Relaxed structures: NaAuPbTe2

In NaAuPbTe2, one Pb atom in 6 was replaced by Sc, Sr or Ag. All runs used one cell of 30 atoms, in which the atoms and the lattice relaxed.

Sc substituting for Pb in NaAuPbTe2 (P-1), 1 in 6, relaxed in r2SCAN:
30
Lattice="7.9914 -4.8695 0.0358 -1.5076 4.882 8.0766 -7.9706 -9.7037 -0.0747" pbc="T T T"
Au -7.946 -9.685 -0.067
Te 2.276 -6.193 0.045
Au -0.083 -9.78 0.17
Te 2.127 -11.106 0.452
Te 2.238 -1.25 0.466
Na -0.29 -7.004 1.827
Pb 3.671 -4.054 1.853
Pb -4.427 -3.894 1.916
Na -0.403 -2.302 2.04
Na -0.363 -12.337 2.171
Pb -4.353 -8.815 2.153
Te -2.793 -6.03 3.603
Te -2.996 -1.31 3.669
Te 4.943 -1.438 3.827
Au -0.876 -9.667 3.938
Au -0.594 -4.741 4.063
Te 1.338 -8.353 4.325
Te 1.607 -3.382 4.384
Au -0.873 -0.016 4.487
Te 1.514 1.056 4.687
Pb -5.123 -5.684 5.957
Na -1.24 -2.671 6.049
Na -1.123 -7.241 6.053
Pb 2.896 -5.653 6.086
Sc 2.914 -1.145 6.105
Na -0.962 2.661 6.051
Te -3.733 -8.592 7.427
Au -1.441 0.087 7.413
Te -3.726 1.545 7.641
Te -3.738 -3.526 7.757

Sc substituting for Pb in NaAuPbTe2 (P-1), 1 in 6, relaxed in PBEsol:
30
Lattice="7.8987 -4.7761 0.0003 -1.5262 4.7876 8.011 -7.849 -9.4701 -0.0609" pbc="T T T"
Au -7.829 -9.462 -0.049
Te 2.07 -10.884 0.417
Te 2.226 -1.261 0.445
Au -0.149 -9.523 0.553
Na -0.264 -6.658 1.749
Pb 3.646 -3.953 1.854
Pb -4.384 -3.777 1.899
Na -0.41 -2.231 2.045
Na -0.381 -12.188 2.149
Pb -4.339 -8.524 2.116
Au -0.856 -9.401 3.478
Te -2.789 -5.905 3.595
Te 4.84 -1.434 3.712
Te -2.988 -1.334 3.709
Au -0.581 -4.64 4.017
Te 1.329 -8.151 4.204
Te 1.623 -3.311 4.315
Au -0.872 -0.037 4.489
Te 1.497 1.049 4.675
Pb -5.059 -5.541 5.92
Na -0.948 2.746 5.887
Na -1.098 -7.122 5.959
Pb 2.829 -5.586 6.045
Sc 2.91 -1.136 6
Na -1.244 -2.718 6.093
Te -3.71 -8.353 7.345
Au -1.371 0.147 7.336
Te -3.668 1.518 7.581
Te -3.766 -3.395 7.763
Te 0.798 -1.298 7.989

Sc substituting for Pb in NaAuPbTe2 (P-1), 1 in 6, relaxed in r2SCAN+rVV10:
30
Lattice="7.9695 -4.7901 0.039 -1.4999 4.8022 7.9862 -7.9486 -9.5452 -0.0773" pbc="T T T"
Au -7.92 -9.521 -0.055
Te 2.289 -6.116 0.037
Au -0.118 -9.617 0.279
Te 2.096 -10.956 0.447
Te 2.231 -1.268 0.45
Na -0.278 -6.822 1.78
Pb 3.672 -3.99 1.862
Pb -4.417 -3.836 1.896
Na -0.399 -2.272 2.02
Pb -4.358 -8.653 2.112
Na -0.384 -12.173 2.154
Te -2.787 -5.971 3.57
Te -2.978 -1.34 3.655
Au -0.877 -9.477 3.767
Te 4.933 -1.438 3.766
Au -0.586 -4.685 4.015
Te 1.331 -8.184 4.251
Te 1.604 -3.315 4.324
Au -0.87 -0.016 4.446
Te 1.509 1.066 4.638
Pb -5.106 -5.59 5.882
Na -0.957 2.673 5.947
Na -1.116 -7.135 5.986
Pb 2.877 -5.585 6.027
Na -1.224 -2.669 6.014
Sc 2.93 -1.119 6.027
Au -1.4 0.108 7.344
Te -3.712 -8.414 7.351
Te -3.693 1.522 7.563
Te -3.739 -3.435 7.689

Sr substituting for Pb in NaAuPbTe2 (P-1), 1 in 6, relaxed in r2SCAN:
30
Lattice="7.9332 -4.9918 -0.0184 -1.5621 4.9912 8.237 -7.9302 -9.9788 0.0174" pbc="T T T"
Te 2.192 -11.327 0.348
Te 2.134 -6.377 0.417
Te 2.154 -1.389 0.353
Na -0.387 -12.356 2.039
Pb 3.626 -4.156 2.033
Pb -4.382 -9.162 2.058
Na -0.403 -7.439 2.072
Pb -4.37 -4.156 2.104
Na -0.38 -2.434 2.064
Te -2.93 -1.373 3.743
Te 4.989 -1.381 3.708
Te -2.942 -6.362 3.761
Au -0.796 -9.958 4.145
Au -0.756 -0.006 4.106
Au -0.799 -4.971 4.163
Te -6.545 -8.55 4.41
Te 1.386 -8.607 4.507
Te 1.389 -3.622 4.5
Na -1.133 2.421 6.141
Na -1.188 -7.552 6.207
Pb 2.798 -5.855 6.175
Pb -5.131 -5.848 6.198
Na -1.194 -2.535 6.178
Sr 2.776 -0.977 6.166
Te -3.72 -8.566 7.934
Te -3.72 -3.608 7.855
Te -3.736 1.379 7.87
Au -1.529 -4.954 8.197
Au -1.554 0.026 8.215
Au 6.355 -0.016 8.21

Sr substituting for Pb in NaAuPbTe2 (P-1), 1 in 6, relaxed in PBEsol:
30
Lattice="7.7862 -4.8808 -0.0325 -1.5491 4.8778 8.2531 -7.7763 -9.7457 0.0302" pbc="T T T"
Te 2.192 -11.098 0.341
Te 2.123 -1.385 0.338
Te 2.135 -6.28 0.405
Na -0.379 -12.074 2.043
Pb 3.533 -4.036 2.034
Pb -4.285 -8.921 2.055
Na -0.398 -7.263 2.074
Pb -4.278 -4.03 2.116
Na -0.378 -2.387 2.073
Te 4.854 -1.385 3.709
Te -2.934 -6.257 3.788
Te -2.901 -1.356 3.768
Au -0.726 -0.007 4.128
Au -0.79 -9.726 4.152
Au -0.793 -4.874 4.168
Te -6.381 -8.299 4.414
Te 1.385 -8.374 4.496
Te 1.384 -3.525 4.49
Na -1.134 2.363 6.149
Na -1.166 -7.374 6.221
Pb 2.744 -5.752 6.183
Pb -5.055 -5.735 6.214
Na -1.173 -2.482 6.187
Sr 2.716 -0.93 6.17
Te -3.688 -3.495 7.884
Te -3.698 1.371 7.905
Te -3.701 -8.313 7.964
Au -1.506 -4.839 8.215
Au -1.528 0.013 8.231
Au 6.193 -0.027 8.196

Sr substituting for Pb in NaAuPbTe2 (P-1), 1 in 6, relaxed in r2SCAN+rVV10:
30
Lattice="7.8915 -4.9124 -0.015 -1.551 4.911 8.1656 -7.8879 -9.8188 0.0148" pbc="T T T"
Te 2.185 -11.18 0.34
Te 2.14 -1.398 0.346
Te 2.13 -6.312 0.412
Na -0.385 -12.149 2.022
Pb -4.351 -9.006 2.032
Pb 3.601 -4.083 2.023
Na -0.378 -2.396 2.046
Na -0.4 -7.316 2.056
Pb -4.342 -4.086 2.083
Te -2.935 -6.299 3.735
Te -2.911 -1.379 3.718
Te 4.96 -1.388 3.684
Au -0.791 -9.798 4.112
Au -0.797 -4.902 4.125
Au -0.746 -0.002 4.074
Te -6.504 -8.373 4.366
Te 1.383 -3.545 4.448
Te 1.383 -8.437 4.461
Pb -5.106 -5.761 6.144
Pb 2.788 -5.775 6.123
Na -1.175 -2.494 6.124
Sr 2.761 -0.948 6.114
Na -1.137 2.382 6.091
Na -1.176 -7.431 6.151
Te -3.697 -3.52 7.796
Te -3.713 1.38 7.813
Te -3.7 -8.392 7.868
Au -1.514 -4.876 8.124
Au -1.541 0.016 8.147
Au 6.321 -0.016 8.137

Ag substituting for Pb in NaAuPbTe2 (P-1), 1 in 6, relaxed in r2SCAN:
30
Lattice="7.8757 -4.967 0.0925 -1.4304 4.9699 8.0861 -7.8928 -9.9571 -0.086" pbc="T T T"
Au -7.844 -9.922 0.031
Te 2.426 -6.27 0.158
Te 2.127 -11.345 0.429
Te 2.173 -1.418 0.434
Na -0.251 -7.4 1.913
Pb -4.275 -4.145 1.891
Pb -4.366 -9.15 2.041
Na -0.352 -2.546 2.005
Na -0.483 -12.286 2.143
Pb 3.606 -4.14 2.101
Te -2.87 -6.373 3.564
Te -2.884 -1.441 3.601
Au -0.681 -5.053 4.005
Au -0.766 -0.003 3.983
Au -0.92 -9.954 4.141
Te 4.727 -1.296 4.052
Te 1.328 -8.666 4.409
Te 1.423 -3.634 4.486
Te 1.397 1.318 4.456
Pb -5.028 -5.864 5.981
Na -1.063 -2.509 6.034
Na -1.112 -7.465 6.083
Pb 2.84 -5.866 6.09
Na -1.071 2.513 6.092
Ag 2.897 -0.411 6.183
Te -3.606 -3.642 7.641
Te -3.504 1.235 7.64
Te -3.554 -8.562 7.775
Au -1.292 -0.083 7.995
Au -1.443 -4.989 8.069

Ag substituting for Pb in NaAuPbTe2 (P-1), 1 in 6, relaxed in PBEsol:
30
Lattice="7.7042 -4.7362 0.0409 -1.4055 4.8129 8.0749 -7.8385 -9.6816 -0.0766" pbc="T T T"
Au -7.687 -9.571 0.014
Te 2.287 -6.007 0.026
Au -0.299 -9.692 0.191
Te 1.937 -10.953 0.44
Te 2.243 -1.349 0.439
Na -0.306 -6.966 1.756
Pb -4.305 -3.939 1.867
Na -0.446 -2.359 1.899
Pb -4.423 -8.781 2.099
Pb 3.515 -3.961 2.061
Na -0.508 -12.166 2.232
Te -2.87 -6.15 3.512
Te -2.884 -1.449 3.729
Au -0.994 -9.554 3.857
Au -0.694 -4.808 3.906
Te 4.684 -1.314 3.906
Te 1.227 -8.277 4.272
Te 1.369 -3.333 4.367
Au -0.799 -0.057 4.403
Te 1.506 1.053 4.762
Pb -4.99 -5.728 5.949
Na -1.181 -7.158 6.021
Pb 2.612 -5.613 5.987
Na -0.935 2.697 6.045
Na -1.156 -2.719 6.126
Ag 3.1 -0.831 6.259
Te -3.6 1.381 7.482
Au -1.319 0.1 7.556
Te -3.622 -8.305 7.68
Te -3.787 -3.463 7.725

Ag substituting for Pb in NaAuPbTe2 (P-1), 1 in 6, relaxed in r2SCAN+rVV10:
30
Lattice="7.832 -4.8457 0.0832 -1.4252 4.8579 8.0175 -7.8695 -9.7464 -0.0778" pbc="T T T"
Au -0.054 -9.751 0.019
Au -7.815 -9.708 0.024
Te 2.342 -6.155 0.15
Te 2.092 -11.133 0.423
Te 2.183 -1.4 0.415
Na -0.259 -7.211 1.886
Pb -4.283 -4.029 1.871
Pb -4.348 -8.935 2.037
Na -0.368 -2.46 1.977
Na -0.475 -12.08 2.135
Pb 3.564 -4.031 2.074
Te -2.84 -6.24 3.537
Te -2.895 -1.439 3.6
Au -0.662 -4.903 3.972
Te 4.744 -1.325 3.979
Au -0.767 -0.021 3.992
Au -0.91 -9.725 4.061
Te 1.321 -8.424 4.357
Te 1.423 -3.452 4.442
Te 1.427 1.237 4.476
Pb -5.004 -5.762 5.923
Na -1.132 -7.302 6.028
Pb 2.794 -5.701 6.035
Na -1.102 -2.496 6.001
Na -1.03 2.472 6.029
Ag 2.933 -0.569 6.149
Te -3.627 -3.531 7.603
Te -3.539 1.324 7.554
Te -3.583 -8.376 7.693
Au -1.338 -0.023 7.89
